Relaxed structures: CdSnP2

The amount of Ni in CdSnP2 was varied, by putting it in place of one Cd atom in cells of 40 and 16 atoms. In each cell the atoms and the lattice relaxed.

CdSnP2 (I-42d), relaxed in LDA+U (VASP):
{"group": "I-42d", "cell": {"a": 5.848, "c": 11.523}, "sites": [["Cd", "4a", 0, 0, 0], ["P", "8d", 0.2481, 0.25, 0.625], ["Sn", "4b", 0, 0, 0.5]]}

Ni substituting for Cd in CdSnP2 (I-42d), 10% Ni, relaxed in r2SCAN (our DFT code):
{"group": "I-4", "cell": {"a": 13.208, "c": 11.424}, "sites": [["Cd", "2b", 0, 0, 0.5], ["Cd", "8g", 0.0977, 0.3053, 0.0102], ["Cd", "8g", 0.0989, 0.7995, 0.7507], ["Ni", "2c", 0, 0.5, 0.25], ["P", "8g", 0.0444, 0.6374, 0.3509], ["P", "8g", 0.045, 0.1481, 0.1277], ["P", "8g", 0.0512, 0.6463, 0.878], ["P", "8g", 0.0531, 0.1546, 0.6205], ["P", "8g", 0.2482, 0.2511, 0.8796], ["Sn", "2a", 0, 0, 0], ["Sn", "2d", 0, 0.5, 0.75], ["Sn", "8g", 0.0969, 0.3036, 0.4907], ["Sn", "8g", 0.1044, 0.7993, 0.2507]]}

Ni substituting for Cd in CdSnP2 (I-42d), 10% Ni, relaxed in PBEsol (our DFT code):
{"group": "I-4", "cell": {"a": 13.07, "c": 11.454}, "sites": [["Cd", "2b", 0, 0, 0.5], ["Cd", "8g", 0.0983, 0.8011, 0.7503], ["Cd", "8g", 0.0989, 0.3048, 0.0075], ["Ni", "2c", 0, 0.5, 0.25], ["P", "8g", 0.0448, 0.6332, 0.3546], ["P", "8g", 0.0464, 0.1499, 0.1268], ["P", "8g", 0.0502, 0.6486, 0.8768], ["P", "8g", 0.0533, 0.1527, 0.6219], ["P", "8g", 0.2478, 0.7496, 0.621], ["Sn", "2a", 0, 0, 0], ["Sn", "2d", 0, 0.5, 0.75], ["Sn", "8g", 0.0961, 0.3036, 0.4931], ["Sn", "8g", 0.1036, 0.7962, 0.251]]}

Ni substituting for Cd in CdSnP2 (I-42d), 10% Ni, relaxed in r2SCAN+rVV10 (our DFT code):
{"group": "I-4", "cell": {"a": 13.159, "c": 11.372}, "sites": [["Cd", "2b", 0, 0, 0.5], ["Cd", "8g", 0.0978, 0.3055, 0.0105], ["Cd", "8g", 0.099, 0.7994, 0.751], ["Ni", "2c", 0, 0.5, 0.25], ["P", "8g", 0.0446, 0.6374, 0.3506], ["P", "8g", 0.0451, 0.1483, 0.1278], ["P", "8g", 0.0511, 0.6465, 0.8783], ["P", "8g", 0.0526, 0.1546, 0.6204], ["P", "8g", 0.248, 0.2515, 0.8798], ["Sn", "2a", 0, 0, 0], ["Sn", "2d", 0, 0.5, 0.75], ["Sn", "8g", 0.0967, 0.3036, 0.4903], ["Sn", "8g", 0.1048, 0.7995, 0.2508]]}

Ni substituting for Cd in CdSnP2 (I-42d), 25% Ni, relaxed in r2SCAN (our DFT code):
16
Lattice="2.9236 2.8988 5.7243 -2.9236 -2.8988 5.7243 5.8038 -5.7543 0" pbc="T T T"
P 4.324 -4.29 1.382
P 1.325 -1.577 1.637
Cd 5.815 -2.866 2.868
P 1.256 -4.154 4.126
P -1.277 -1.622 4.126
P 4.348 -1.397 4.32
P 1.478 1.419 4.32
Sn -0.082 -5.69 5.719
Cd -2.842 -2.917 5.729
Cd 2.82 -2.859 5.729
Sn 0.061 -0.086 5.719
P 4.381 -4.342 7.106
P 1.577 -1.3 7.361
Sn -0.011 -2.888 8.572
Sn 5.815 -2.866 8.584
Ni 2.913 0.011 8.566

Ni substituting for Cd in CdSnP2 (I-42d), 25% Ni, relaxed in PBEsol (our DFT code):
16
Lattice="2.8929 2.8767 5.7148 -2.8929 -2.8767 5.7148 5.7486 -5.7162 0" pbc="T T T"
P 4.298 -4.261 1.383
P 1.277 -1.569 1.628
Sn 2.865 -5.725 2.865
Cd 5.758 -2.849 2.864
P 1.245 -4.105 4.122
P -1.264 -1.629 4.122
P 4.302 -1.407 4.312
P 1.465 1.425 4.312
Sn -0.079 -5.642 5.71
Cd -2.812 -2.887 5.719
Cd 2.794 -2.848 5.719
Sn 0.06 -0.093 5.71
P 4.325 -4.313 7.098
P 1.597 -1.289 7.343
Sn -0.009 -2.867 8.546
Ni 2.884 0.009 8.554

Ni substituting for Cd in CdSnP2 (I-42d), 25% Ni, relaxed in LDA+U (VASP):
16
Lattice="2.8858 2.8636 5.6443 -2.8858 -2.8636 5.6443 5.7002 -5.6555 0" pbc="T T T"
P 4.281 -4.219 1.361
P 1.254 -1.576 1.642
Sn 2.832 -5.673 2.831
Cd 5.718 -2.81 2.833
P 1.207 -4.037 4.046
P -1.243 -1.655 4.046
P 4.27 -1.391 4.273
P 1.466 1.427 4.273
Sn -0.093 -5.586 5.633
Cd -2.779 -2.884 5.648
Cd 2.743 -2.807 5.648
Sn 0.057 -0.105 5.633
P 4.27 -4.264 7.005
P 1.596 -1.252 7.287
Sn -0.018 -2.846 8.424
Ni 2.868 0.018 8.436

Ni substituting for Cd in CdSnP2 (I-42d), 25% Ni, relaxed in r2SCAN+rVV10 (our DFT code):
16
Lattice="2.9198 2.8891 5.6913 -2.9198 -2.8891 5.6913 5.7884 -5.7271 0" pbc="T T T"
P 4.316 -4.27 1.374
P 1.323 -1.569 1.63
Sn 2.881 -5.74 2.846
Cd 5.801 -2.851 2.854
P 1.252 -4.132 4.099
P -1.277 -1.62 4.099
P 4.336 -1.392 4.299
P 1.478 1.418 4.299
Sn -0.084 -5.665 5.683
Cd -2.834 -2.906 5.697
Cd 2.809 -2.847 5.697
Sn 0.058 -0.088 5.683
P 4.366 -4.321 7.065
P 1.571 -1.294 7.321
Sn -0.013 -2.876 8.52
Ni 2.907 0.013 8.511
